Relaxed structures: Ag2Cu

In Ag2Cu, one Ag atom in 24 (site 3 of 3) was replaced by Pd, Cd or In. All runs used one cell of 36 atoms, in which the atoms and the lattice relaxed.

Ag2Cu (C2/m), relaxed in r2SCAN:
{"group": "C2/m", "cell": {"a": 4.118, "b": 4.116, "c": 16.437, "beta": 97.11}, "sites": [["Ag", "4i", 0.0937, 0, 0.188], ["Ag", "4i", 0.1564, 0.5, 0.3131], ["Ag", "4i", 0.2188, 0, 0.4377], ["Cu", "2a", 0, 0, 0], ["Cu", "4i", 0.0411, 0.5, 0.0826]]}

Ag2Cu (C2/m), relaxed in PBEsol:
{"group": "C2/m", "cell": {"a": 4.044, "b": 4.035, "c": 16.549, "beta": 96.95}, "sites": [["Ag", "4i", 0.0952, 0, 0.1908], ["Ag", "4i", 0.1573, 0.5, 0.3147], ["Ag", "4i", 0.2191, 0, 0.4382], ["Cu", "2a", 0, 0, 0], ["Cu", "4i", 0.0423, 0.5, 0.0849]]}

Ag2Cu (C2/m), relaxed in HSE03:
{"group": "C2/m", "cell": {"a": 4.165, "b": 4.172, "c": 16.574, "beta": 97.15}, "sites": [["Ag", "4i", 0.0946, 0, 0.1896], ["Ag", "4i", 0.1569, 0.5, 0.314], ["Ag", "4i", 0.219, 0, 0.438], ["Cu", "2a", 0, 0, 0], ["Cu", "4i", 0.0418, 0.5, 0.084]]}

Ag2Cu (C2/m), relaxed in HSE06:
{"group": "C2/m", "cell": {"a": 4.162, "b": 4.168, "c": 16.569, "beta": 97.15}, "sites": [["Ag", "4i", 0.0946, 0, 0.1897], ["Ag", "4i", 0.1569, 0.5, 0.314], ["Ag", "4i", 0.219, 0, 0.438], ["Cu", "2a", 0, 0, 0], ["Cu", "4i", 0.0419, 0.5, 0.084]]}

Pd substituting for Ag (site 3 of 3) in Ag2Cu (C2/m), 1 in 24, relaxed in r2SCAN:
36
Lattice="-5.7418 -0.0216 -0.0021 0.0216 5.7418 0.0021 1.4347 1.4347 -16.6716" pbc="T T T"
Cu -2.866 2.855 -15.28
Cu 0.004 2.866 -15.288
Cu -2.854 5.724 -15.288
Cu 0.014 5.734 -15.293
Ag -4.308 1.412 -13.522
Ag -1.434 1.423 -13.523
Ag -4.298 4.286 -13.523
Ag -1.424 4.297 -13.519
Ag -2.866 2.854 -11.437
Ag 0.008 2.865 -11.433
Ag -2.855 5.728 -11.433
Ag 0.018 5.739 -11.43
Ag -1.434 1.427 -9.359
Ag -4.293 4.286 -9.359
Ag -1.423 4.297 -9.361
Ag -4.304 1.416 -9.342
Ag -2.854 2.866 -7.274
Ag 0 2.877 -7.274
Ag -2.843 5.721 -7.274
Ag 0.012 5.732 -7.274
Ag -4.302 1.418 -5.227
Ag -1.432 1.429 -5.226
Ag -4.292 4.288 -5.226
Pd -1.421 4.299 -5.227
Ag -2.853 2.867 -3.169
Ag 0.002 2.878 -3.171
Ag -2.842 5.722 -3.171
Ag 0.013 5.733 -3.172
Cu -4.303 1.417 -1.422
Cu -1.428 1.428 -1.404
Cu -4.292 4.292 -1.404
Cu -1.418 4.302 -1.395
Cu -5.737 -0.017 -0.01
Cu -2.876 -0.006 -0.013
Cu -5.726 2.844 -0.013
Cu -2.866 2.855 -0.015

Pd substituting for Ag (site 3 of 3) in Ag2Cu (C2/m), 1 in 24, relaxed in PBEsol:
36
Lattice="-5.6723 -0.0216 -0.0023 0.0216 5.6723 0.0023 1.4169 1.4169 -16.5831" pbc="T T T"
Cu -2.832 2.819 -15.168
Cu 0.004 2.83 -15.176
Cu -2.82 5.655 -15.176
Cu 0.014 5.665 -15.18
Ag -4.256 1.395 -13.414
Ag -1.417 1.405 -13.415
Ag -4.245 4.234 -13.415
Ag -1.406 4.245 -13.411
Ag -2.831 2.82 -11.355
Ag 0.007 2.83 -11.352
Ag -2.82 5.658 -11.352
Ag 0.018 5.669 -11.349
Ag -4.252 1.399 -9.29
Ag -1.417 1.41 -9.303
Ag -4.241 4.234 -9.303
Ag -1.406 4.245 -9.305
Ag -2.821 2.83 -7.246
Ag 0.001 2.841 -7.245
Ag -2.81 5.652 -7.245
Ag 0.012 5.663 -7.245
Ag -4.251 1.4 -5.22
Ag -1.415 1.411 -5.22
Ag -4.24 4.236 -5.22
Pd -1.404 4.247 -5.221
Ag -2.819 2.832 -3.187
Ag 0.003 2.842 -3.188
Ag -2.809 5.653 -3.188
Ag 0.013 5.664 -3.188
Cu -4.25 1.401 -1.443
Cu -1.412 1.412 -1.427
Cu -4.239 4.239 -1.427
Cu -1.401 4.249 -1.417
Cu -5.668 -0.017 -0.01
Cu -2.841 -0.006 -0.011
Cu -5.656 2.81 -0.011
Cu -2.831 2.82 -0.012

Pd substituting for Ag (site 3 of 3) in Ag2Cu (C2/m), 1 in 24, relaxed in HSE06:
36
Lattice="-5.7757 -0.0068 -0.0004 0.0068 5.7757 0.0004 1.4445 1.4445 -16.9837" pbc="T T T"
Cu -2.886 2.883 -15.525
Cu 0.002 2.887 -15.534
Cu -2.882 5.77 -15.534
Cu 0.005 5.774 -15.541
Ag -4.333 1.436 -13.727
Ag -1.442 1.439 -13.73
Ag -4.329 4.327 -13.73
Ag -1.438 4.331 -13.726
Ag -2.886 2.883 -11.623
Ag 0.004 2.886 -11.619
Ag -2.883 5.773 -11.619
Ag 0.007 5.776 -11.617
Ag -4.33 1.439 -9.505
Ag -1.443 1.443 -9.524
Ag -4.326 4.326 -9.524
Ag -1.439 4.33 -9.526
Ag -2.875 2.894 -7.416
Ag -0.006 2.898 -7.417
Ag -2.871 5.763 -7.417
Ag -0.002 5.767 -7.418
Ag -4.33 1.439 -5.35
Pd -1.439 4.33 -5.351
Ag -1.443 1.442 -5.349
Ag -4.327 4.326 -5.349
Ag -2.876 2.893 -3.277
Ag -0.007 2.897 -3.279
Ag -2.872 5.762 -3.279
Ag -0.003 5.766 -3.28
Cu -4.332 1.437 -1.493
Cu -1.441 1.441 -1.473
Cu -4.328 4.328 -1.473
Cu -1.438 4.331 -1.462
Cu -5.77 -0.001 -0.011
Cu -2.894 0.003 -0.014
Cu -5.766 2.875 -0.014
Cu -2.891 2.878 -0.015

Cd substituting for Ag (site 3 of 3) in Ag2Cu (C2/m), 1 in 24, relaxed in r2SCAN:
36
Lattice="-5.7974 0.0073 -0.0008 -0.0073 5.7974 0.0008 1.4451 1.4451 -16.5161" pbc="T T T"
Cu -1.452 1.448 -16.506
Cu 1.444 1.444 -16.507
Cu -1.456 4.348 -16.504
Cu 1.441 4.346 -16.505
Cu -2.905 2.899 -15.146
Cu -0.005 2.897 -15.145
Cu -2.908 5.8 -15.145
Cu -0.009 5.796 -15.143
Ag -1.453 1.45 -13.41
Ag -4.352 1.453 -13.411
Ag -1.457 4.348 -13.412
Ag -4.355 4.352 -13.41
Ag -2.903 2.902 -11.354
Ag -0.006 2.898 -11.354
Ag -2.907 5.799 -11.354
Ag -0.01 5.795 -11.354
Ag -1.453 1.449 -9.302
Ag -4.352 1.453 -9.31
Ag -1.456 4.349 -9.303
Ag -4.355 4.352 -9.302
Ag -2.91 2.894 -7.252
Ag 0.001 2.891 -7.252
Ag -2.914 5.806 -7.252
Ag -0.003 5.802 -7.251
Ag -1.452 1.45 -5.174
Ag -4.351 1.454 -5.173
Cd -1.456 4.349 -5.175
Ag -4.355 4.352 -5.174
Ag -2.908 2.897 -3.089
Ag 0.001 2.893 -3.087
Ag -2.911 5.806 -3.087
Ag -0.003 5.802 -3.086
Cu -1.451 1.452 -1.351
Cu -1.456 4.349 -1.352
Cu -4.353 4.353 -1.351
Cu -4.35 1.455 -1.345

Cd substituting for Ag (site 3 of 3) in Ag2Cu (C2/m), 1 in 24, relaxed in PBEsol:
36
Lattice="-5.7323 0.0091 -0.0005 -0.0091 5.7323 0.0005 1.4293 1.4293 -16.3957" pbc="T T T"
Cu -1.435 1.433 -16.384
Cu -1.44 4.302 -16.38
Cu 1.424 4.297 -16.384
Cu 1.419 7.16 -16.388
Cu -2.874 2.868 -15.007
Cu -0.003 2.863 -15.005
Cu -2.878 5.738 -15.005
Cu -0.008 5.733 -15.002
Ag -4.302 1.439 -13.277
Ag -1.436 1.435 -13.278
Ag -4.306 4.305 -13.278
Ag -1.441 4.3 -13.281
Ag -2.87 2.871 -11.251
Ag -0.006 2.866 -11.251
Ag -2.875 5.735 -11.251
Ag -0.011 5.73 -11.252
Ag -4.303 1.439 -9.238
Ag -1.436 1.434 -9.229
Ag -4.307 4.305 -9.229
Ag -1.441 4.301 -9.228
Ag -2.878 2.863 -7.207
Ag 0 2.859 -7.207
Ag -2.883 5.741 -7.207
Ag -0.004 5.737 -7.206
Ag -4.303 1.438 -5.156
Ag -1.436 1.434 -5.156
Ag -4.307 4.305 -5.156
Cd -1.441 4.301 -5.159
Ag -2.876 2.865 -3.101
Ag 0.001 2.861 -3.098
Ag -2.881 5.742 -3.098
Ag -0.004 5.737 -3.095
Cu -4.3 1.442 -1.361
Cu -1.437 1.437 -1.369
Cu -4.304 4.304 -1.369
Cu -1.442 4.3 -1.371

Cd substituting for Ag (site 3 of 3) in Ag2Cu (C2/m), 1 in 24, relaxed in HSE06:
36
Lattice="-5.8422 0.0319 -0.0052 -0.0319 5.8422 0.0052 1.4377 1.4377 -16.768" pbc="T T T"
Cu -4.405 1.469 -16.761
Cu -1.483 1.454 -16.76
Cu -4.42 4.391 -16.76
Cu -1.498 4.376 -16.759
Cu -2.951 2.923 -15.346
Cu -0.032 2.908 -15.344
Cu -2.967 5.843 -15.344
Cu -0.048 5.826 -15.34
Ag -4.404 1.471 -13.585
Ag -1.482 1.454 -13.58
Ag -4.42 4.392 -13.58
Ag -1.499 4.375 -13.578
Ag -2.948 2.926 -11.508
Ag -0.028 2.909 -11.507
Ag -2.965 5.846 -11.507
Ag -0.045 5.83 -11.504
Ag -4.399 1.475 -9.448
Ag -1.478 1.459 -9.439
Ag -4.415 4.396 -9.439
Ag -1.494 4.38 -9.439
Ag -2.95 2.925 -7.37
Ag -0.017 2.909 -7.367
Ag -0.032 5.842 -7.365
Ag -2.965 5.857 -7.367
Ag -4.393 1.482 -5.275
Ag -1.472 1.465 -5.273
Ag -4.409 4.402 -5.273
Cd -1.488 4.386 -5.272
Ag -2.943 2.931 -3.171
Ag -0.011 2.916 -3.169
Ag -0.027 5.847 -3.167
Ag -2.958 5.863 -3.169
Cu -4.39 1.484 -1.401
Cu -1.467 1.468 -1.403
Cu -4.406 4.407 -1.403
Cu -1.483 4.391 -1.402

In substituting for Ag (site 3 of 3) in Ag2Cu (C2/m), 1 in 24, relaxed in r2SCAN:
36
Lattice="-5.7983 0.0168 -0.006 -0.0168 5.7983 0.006 1.4277 1.4277 -16.5573" pbc="T T T"
Cu -4.37 1.445 -16.548
Cu -1.472 1.435 -16.539
Cu -4.38 4.343 -16.539
Cu -1.478 4.337 -16.53
Cu -2.927 2.888 -15.178
Cu -0.024 2.879 -15.176
Cu -2.936 5.791 -15.176
Cu -0.031 5.784 -15.175
Ag -4.369 1.446 -13.448
Ag -1.469 1.436 -13.447
Ag -4.379 4.346 -13.447
Ag -1.478 4.337 -13.448
Ag -2.921 2.894 -11.396
Ag -0.022 2.886 -11.393
Ag -2.929 5.793 -11.393
Ag -0.031 5.784 -11.388
Ag -4.364 1.451 -9.353
Ag -1.464 1.443 -9.344
Ag -1.473 4.342 -9.347
Ag -4.372 4.351 -9.344
Ag -2.924 2.891 -7.292
Ag -0.008 2.884 -7.288
Ag -2.931 5.807 -7.288
Ag -0.016 5.799 -7.286
Ag -1.458 1.449 -5.188
Ag -4.358 1.457 -5.188
In -1.466 4.349 -5.188
Ag -4.366 4.358 -5.188
Ag -2.914 2.901 -3.081
Ag -0.003 2.892 -3.074
Ag -2.923 5.812 -3.074
Ag -0.01 5.805 -3.067
Cu -4.349 1.466 -1.339
Cu -1.457 1.456 -1.338
Cu -4.359 4.358 -1.338
Cu -1.464 4.351 -1.331

In substituting for Ag (site 3 of 3) in Ag2Cu (C2/m), 1 in 24, relaxed in PBEsol:
36
Lattice="-5.7238 0.0174 -0.0072 -0.0174 5.7238 0.0072 1.4057 1.4057 -16.4907" pbc="T T T"
Cu -4.318 1.423 -16.485
Cu -1.455 1.413 -16.472
Cu -1.462 4.279 -16.461
Cu 1.395 4.269 -16.465
Cu -2.894 2.847 -15.088
Cu -0.026 2.837 -15.084
Cu -2.904 5.715 -15.084
Cu -0.033 5.708 -15.079
Ag -4.316 1.425 -13.356
Ag -1.454 1.416 -13.356
Ag -4.326 4.287 -13.356
Ag -1.462 4.279 -13.359
Ag -0.026 2.847 -11.325
Ag -2.885 2.856 -11.328
Ag -2.894 5.716 -11.325
Ag -0.035 5.706 -11.319
Ag -4.31 1.431 -9.313
Ag -1.448 1.422 -9.299
Ag -4.319 4.293 -9.299
Ag -1.457 4.284 -9.3
Ag -0.01 2.844 -7.266
Ag -2.889 2.852 -7.269
Ag -2.897 5.731 -7.266
Ag -0.019 5.722 -7.263
Ag -4.304 1.437 -5.192
Ag -1.441 1.429 -5.189
Ag -4.312 4.301 -5.189
In -1.449 4.292 -5.192
Ag -2.878 2.863 -3.107
Ag -0.003 2.854 -3.099
Ag -2.887 5.738 -3.099
Ag -0.011 5.73 -3.091
Cu -4.292 1.449 -1.36
Cu -1.44 1.439 -1.364
Cu -4.302 4.302 -1.364
Cu -1.447 4.295 -1.358

In substituting for Ag (site 3 of 3) in Ag2Cu (C2/m), 1 in 24, relaxed in HSE03:
36
Lattice="-5.8346 0.0355 -0.0101 -0.0355 5.8346 0.0101 1.4206 1.4206 -16.8925" pbc="T T T"
Cu -1.499 1.439 -16.877
Cu -4.412 1.458 -16.884
Cu -4.431 4.371 -16.877
Cu -1.515 4.355 -16.869
Cu -2.965 2.906 -15.453
Cu -0.047 2.887 -15.451
Cu -2.983 5.823 -15.451
Cu -0.063 5.807 -15.449
Ag -1.493 1.439 -13.683
Ag -4.412 1.458 -13.689
Ag -4.431 4.377 -13.683
Ag -1.511 4.359 -13.681
Ag -2.957 2.913 -11.607
Ag -0.039 2.895 -11.601
Ag -2.975 5.831 -11.601
Ag -0.058 5.812 -11.594
Ag -1.484 1.45 -9.525
Ag -4.402 1.468 -9.533
Ag -4.42 4.386 -9.525
Ag -1.502 4.368 -9.529
Ag -2.954 2.916 -7.444
Ag -0.024 2.9 -7.439
Ag -2.97 5.846 -7.439
Ag -0.041 5.829 -7.435
Ag -4.392 1.478 -5.319
Ag -1.474 1.46 -5.315
Ag -4.41 4.396 -5.315
In -1.492 4.378 -5.314
Ag -2.943 2.927 -3.182
Ag -0.015 2.91 -3.175
Ag -0.031 5.839 -3.167
Ag -2.96 5.855 -3.175
Cu -4.383 1.487 -1.406
Cu -1.47 1.469 -1.399
Cu -4.401 4.4 -1.399
Cu -1.487 4.383 -1.388

In substituting for Ag (site 3 of 3) in Ag2Cu (C2/m), 1 in 24, relaxed in HSE06:
36
Lattice="-5.8171 0.044 -0.0115 -0.044 5.8171 0.0115 1.4103 1.4103 -16.9503" pbc="T T T"
Cu -1.501 1.433 -16.935
Cu -4.405 1.456 -16.94
Cu -1.52 4.341 -16.929
Cu -4.428 4.36 -16.935
Cu -2.962 2.899 -15.5
Cu -0.055 2.876 -15.497
Cu -2.985 5.806 -15.497
Cu -0.076 5.785 -15.494
Ag -1.494 1.434 -13.722
Ag -4.404 1.457 -13.73
Ag -1.516 4.345 -13.717
Ag -4.428 4.368 -13.722
Ag -2.955 2.906 -11.641
Ag -0.045 2.884 -11.635
Ag -2.978 5.816 -11.635
Ag -0.069 5.792 -11.627
Ag -1.483 1.445 -9.556
Ag -4.393 1.468 -9.565
Ag -4.416 4.378 -9.556
Ag -1.507 4.354 -9.559
Ag -2.952 2.909 -7.472
Ag -0.031 2.89 -7.466
Ag -2.971 5.83 -7.466
Ag -0.051 5.81 -7.461
Ag -4.382 1.479 -5.344
Ag -1.473 1.456 -5.339
Ag -4.405 4.388 -5.339
In -1.496 4.365 -5.339
Ag -2.939 2.922 -3.2
Ag -0.021 2.901 -3.195
Ag -2.96 5.84 -3.195
Ag -0.04 5.821 -3.188
Cu -4.373 1.488 -1.418
Cu -1.467 1.465 -1.41
Cu -4.396 4.394 -1.41
Cu -1.487 4.374 -1.398
